Relaxed structures: Ta3Ru8Al

In Ta3Ru8Al, every Ru atom was replaced by Co or Ni. Each began in the structure of Ta3Ru8Al, and the atoms and the lattice relaxed within its symmetry.

Ta3Co8Al (R3m), spin-polarized, relaxed in PBEsol:
{"group": "R3m", "cell": {"a": 4.67, "c": 22.876}, "sites": [["Al", "3a", 0, 0, 0.8724], ["Co", "3a", 0, 0, 0.1883], ["Co", "3a", 0, 0, 0.6877], ["Co", "9b", 0.0003, 0.5001, 0.4371], ["Co", "9b", 0.003, 0.5015, 0.9378], ["Ta", "3a", 0, 0, 0.3777], ["Ta", "3a", 0, 0, 0.5029], ["Ta", "3a", 0, 0, 0.9965]]}

Ta3Co8Al (R3m), held on the lattice of Ta3Ru8Al, spin-polarized, relaxed in PBEsol:
{"group": "R3m", "cell": {"a": 5.037, "c": 24.584}, "sites": [["Al", "3a", 0, 0, 0.8683], ["Co", "3a", 0, 0, 0.1867], ["Co", "3a", 0, 0, 0.6857], ["Co", "9b", 0.0039, 0.5019, 0.938], ["Co", "9b", 0.1681, 0.3363, 0.7667], ["Ta", "3a", 0, 0, 0.0086], ["Ta", "3a", 0, 0, 0.3833], ["Ta", "3a", 0, 0, 0.5035]]}
